Relaxed structures: Sr4S3Se

In Sr4S3Se, every Sr atom was replaced by Ca or Ba. Each began in the structure of Sr4S3Se, and the atoms and the lattice relaxed within its symmetry.

Sr4S3Se (Pm-3m), relaxed in r2SCAN (our DFT code):
{"group": "Pm-3m", "cell": {"a": 6.104}, "sites": [["S", "3d", 0, 0, 0.5], ["Se", "1b", 0.5, 0.5, 0.5], ["Sr", "1a", 0, 0, 0], ["Sr", "3c", 0, 0.5, 0.5]]}

Sr4S3Se (Pm-3m), relaxed in SCAN+rVV10 (VASP):
{"group": "Pm-3m", "cell": {"a": 6.081}, "sites": [["S", "3d", 0, 0, 0.5], ["Se", "1b", 0.5, 0.5, 0.5], ["Sr", "1a", 0, 0, 0], ["Sr", "3c", 0, 0.5, 0.5]]}

Ca4S3Se (Pm-3m), relaxed in r2SCAN (our DFT code):
{"group": "Pm-3m", "cell": {"a": 5.759}, "sites": [["Ca", "1a", 0, 0, 0], ["Ca", "3c", 0, 0.5, 0.5], ["S", "3d", 0, 0, 0.5], ["Se", "1b", 0.5, 0.5, 0.5]]}

Ca4S3Se (Pm-3m), relaxed in SCAN+rVV10 (VASP):
{"group": "Pm-3m", "cell": {"a": 5.751}, "sites": [["Ca", "1a", 0, 0, 0], ["Ca", "3c", 0, 0.5, 0.5], ["S", "3d", 0, 0, 0.5], ["Se", "1b", 0.5, 0.5, 0.5]]}

Ba4S3Se (Pm-3m), relaxed in r2SCAN (our DFT code):
{"group": "Pm-3m", "cell": {"a": 6.484}, "sites": [["Ba", "1a", 0, 0, 0], ["Ba", "3c", 0, 0.5, 0.5], ["S", "3d", 0, 0, 0.5], ["Se", "1b", 0.5, 0.5, 0.5]]}

Ba4S3Se (Pm-3m), relaxed in SCAN+rVV10 (VASP):
{"group": "Pm-3m", "cell": {"a": 6.451}, "sites": [["Ba", "1a", 0, 0, 0], ["Ba", "3c", 0, 0.5, 0.5], ["S", "3d", 0, 0, 0.5], ["Se", "1b", 0.5, 0.5, 0.5]]}

Ba4S3Se (Pm-3m), held on the lattice of Sr4S3Se, relaxed in r2SCAN (our DFT code):
{"group": "Pm-3m", "cell": {"a": 6.104}, "sites": [["Ba", "1a", 0, 0, 0], ["Ba", "3c", 0, 0.5, 0.5], ["S", "3d", 0, 0, 0.5], ["Se", "1b", 0.5, 0.5, 0.5]]}

Ba4S3Se (Pm-3m), held on the lattice of Sr4S3Se, relaxed in PBEsol (our DFT code):
{"group": "Pm-3m", "cell": {"a": 6.03}, "sites": [["Ba", "1a", 0, 0, 0], ["Ba", "3c", 0, 0.5, 0.5], ["S", "3d", 0, 0, 0.5], ["Se", "1b", 0.5, 0.5, 0.5]]}

Ba4S3Se (Pm-3m), held on the lattice of Sr4S3Se, relaxed in SCAN+rVV10 (VASP):
{"group": "Pm-3m", "cell": {"a": 6.081}, "sites": [["Ba", "1a", 0, 0, 0], ["Ba", "3c", 0, 0.5, 0.5], ["S", "3d", 0, 0, 0.5], ["Se", "1b", 0.5, 0.5, 0.5]]}
